Relaxed structures: BaSnZnSb2

Hydrostatic pressure was applied to BaSnZnSb2. The atoms and the lattice relaxed at each pressure.

BaSnZnSb2 (Cmc21), relaxed in BEEF-vdW (VASP):
{"group": "Cmc2_1", "cell": {"a": 4.859, "b": 18.013, "c": 7.509}, "sites": [["Ba", "4a", 0, 0.1871, 0.4972], ["Sb", "4a", 0, 0.1693, 0.0108], ["Sb", "4a", 0, 0.4534, 0.9776], ["Sn", "4a", 0, 0.0259, 0.7986], ["Zn", "4a", 0, 0.3973, 0.622]]}

BaSnZnSb2 (Cmc21), relaxed in HSE03 (our DFT code):
{"group": "Cmc2_1", "cell": {"a": 4.777, "b": 17.81, "c": 7.444}, "sites": [["Ba", "4a", 0, 0.1873, 0.5022], ["Sb", "4a", 0, 0.1677, 0.0145], ["Sb", "4a", 0, 0.4544, 0.9732], ["Sn", "4a", 0, 0.026, 0.798], ["Zn", "4a", 0, 0.3991, 0.6184]]}

BaSnZnSb2 (Cmc21), relaxed in HSE06 (our DFT code):
{"group": "Cmc2_1", "cell": {"a": 4.77, "b": 17.796, "c": 7.446}, "sites": [["Ba", "4a", 0, 0.1873, 0.5027], ["Sb", "4a", 0, 0.1676, 0.0151], ["Sb", "4a", 0, 0.4543, 0.972], ["Sn", "4a", 0, 0.0261, 0.7984], ["Zn", "4a", 0, 0.3994, 0.618]]}

BaSnZnSb2 (Cmc21), at 1 GPa, relaxed in r2SCAN (our DFT code):
{"group": "Cmc2_1", "cell": {"a": 4.74, "b": 17.682, "c": 7.38}, "sites": [["Ba", "4a", 0, 0.1872, 0.5017], ["Sb", "4a", 0, 0.1686, 0.0146], ["Sb", "4a", 0, 0.4551, 0.9723], ["Sn", "4a", 0, 0.0275, 0.7978], ["Zn", "4a", 0, 0.3982, 0.6197]]}

BaSnZnSb2 (Cmc21), at 1 GPa, relaxed in PBEsol (our DFT code):
{"group": "Cmc2_1", "cell": {"a": 4.758, "b": 17.191, "c": 7.148}, "sites": [["Ba", "4a", 0, 0.1888, 0.4973], ["Sb", "4a", 0, 0.167, 0.0078], ["Sb", "4a", 0, 0.4523, 0.9908], ["Sn", "4a", 0, 0.0207, 0.7897], ["Zn", "4a", 0, 0.3968, 0.6206]]}

BaSnZnSb2 (Cmc21), at 1 GPa, relaxed in BEEF-vdW (VASP):
{"group": "Cmc2_1", "cell": {"a": 4.846, "b": 17.771, "c": 7.379}, "sites": [["Ba", "4a", 0, 0.1877, 0.4969], ["Sb", "4a", 0, 0.1694, 0.008], ["Sb", "4a", 0, 0.4525, 0.9837], ["Sn", "4a", 0, 0.024, 0.7969], ["Zn", "4a", 0, 0.3967, 0.6208]]}

BaSnZnSb2 (Cmc21), at 1 GPa, relaxed in HSE06 (our DFT code):
{"group": "Cmc2_1", "cell": {"a": 4.756, "b": 17.618, "c": 7.339}, "sites": [["Ba", "4a", 0, 0.1876, 0.5024], ["Sb", "4a", 0, 0.168, 0.0129], ["Sb", "4a", 0, 0.4537, 0.9763], ["Sn", "4a", 0, 0.025, 0.7969], ["Zn", "4a", 0, 0.3987, 0.6177]]}

BaSnZnSb2 (Cmc21), at 2 GPa, relaxed in r2SCAN (our DFT code):
{"group": "Cmc2_1", "cell": {"a": 4.724, "b": 17.527, "c": 7.287}, "sites": [["Ba", "4a", 0, 0.1875, 0.5012], ["Sb", "4a", 0, 0.1688, 0.0125], ["Sb", "4a", 0, 0.4545, 0.9764], ["Sn", "4a", 0, 0.0265, 0.7965], ["Zn", "4a", 0, 0.3975, 0.6195]]}

BaSnZnSb2 (Cmc21), at 2 GPa, relaxed in PBEsol (our DFT code):
{"group": "Cmc2_1", "cell": {"a": 4.83, "b": 16.798, "c": 6.995}, "sites": [["Ba", "4a", 0, 0.1902, 0.4922], ["Sb", "4a", 0, 0.1642, 0.0019], ["Sb", "4a", 0, 0.4492, 0.005], ["Sn", "4a", 0, 0.0145, 0.7848], ["Zn", "4a", 0, 0.397, 0.6223]]}

BaSnZnSb2 (Cmc21), at 2 GPa, relaxed in BEEF-vdW (VASP):
{"group": "Cmc2_1", "cell": {"a": 4.838, "b": 17.55, "c": 7.27}, "sites": [["Ba", "4a", 0, 0.1882, 0.4961], ["Sb", "4a", 0, 0.1693, 0.0055], ["Sb", "4a", 0, 0.4517, 0.9894], ["Sn", "4a", 0, 0.0222, 0.7952], ["Zn", "4a", 0, 0.3962, 0.6199]]}

BaSnZnSb2 (Cmc21), at 2 GPa, relaxed in HSE06 (our DFT code):
{"group": "Cmc2_1", "cell": {"a": 4.743, "b": 17.45, "c": 7.247}, "sites": [["Ba", "4a", 0, 0.1878, 0.5015], ["Sb", "4a", 0, 0.1683, 0.0108], ["Sb", "4a", 0, 0.4532, 0.9803], ["Sn", "4a", 0, 0.024, 0.7959], ["Zn", "4a", 0, 0.3979, 0.6176]]}

BaSnZnSb2 (Cmc21), at 3 GPa, relaxed in r2SCAN (our DFT code):
{"group": "Cmc2_1", "cell": {"a": 4.711, "b": 17.38, "c": 7.206}, "sites": [["Ba", "4a", 0, 0.1878, 0.5003], ["Sb", "4a", 0, 0.169, 0.0106], ["Sb", "4a", 0, 0.454, 0.9802], ["Sn", "4a", 0, 0.0255, 0.7954], ["Zn", "4a", 0, 0.3969, 0.6197]]}

BaSnZnSb2 (Cmc21), at 3 GPa, relaxed in PBEsol (our DFT code):
{"group": "Cmc2_1", "cell": {"a": 4.821, "b": 16.631, "c": 6.933}, "sites": [["Ba", "4a", 0, 0.1905, 0.491], ["Sb", "4a", 0, 0.1645, 0.0003], ["Sb", "4a", 0, 0.4486, 0.0085], ["Sn", "4a", 0, 0.0135, 0.7838], ["Zn", "4a", 0, 0.3964, 0.6226]]}

BaSnZnSb2 (Cmc21), at 3 GPa, relaxed in BEEF-vdW (VASP):
{"group": "Cmc2_1", "cell": {"a": 4.905, "b": 17.137, "c": 7.105}, "sites": [["Ba", "4a", 0, 0.1898, 0.4907], ["Sb", "4a", 0, 0.1666, 0.9993], ["Sb", "4a", 0, 0.4485, 0.005], ["Sn", "4a", 0, 0.0161, 0.7913], ["Zn", "4a", 0, 0.3966, 0.6199]]}

BaSnZnSb2 (Cmc21), at 3 GPa, relaxed in HSE03 (our DFT code):
{"group": "Cmc2_1", "cell": {"a": 4.739, "b": 17.296, "c": 7.161}, "sites": [["Ba", "4a", 0, 0.1883, 0.4995], ["Sb", "4a", 0, 0.1684, 0.008], ["Sb", "4a", 0, 0.4525, 0.9861], ["Sn", "4a", 0, 0.0226, 0.7944], ["Zn", "4a", 0, 0.3971, 0.6182]]}

BaSnZnSb2 (Cmc21), at 3 GPa, relaxed in HSE06 (our DFT code):
{"group": "Cmc2_1", "cell": {"a": 4.732, "b": 17.291, "c": 7.165}, "sites": [["Ba", "4a", 0, 0.1882, 0.5004], ["Sb", "4a", 0, 0.1685, 0.0089], ["Sb", "4a", 0, 0.4526, 0.9843], ["Sn", "4a", 0, 0.0229, 0.7949], ["Zn", "4a", 0, 0.3973, 0.6177]]}
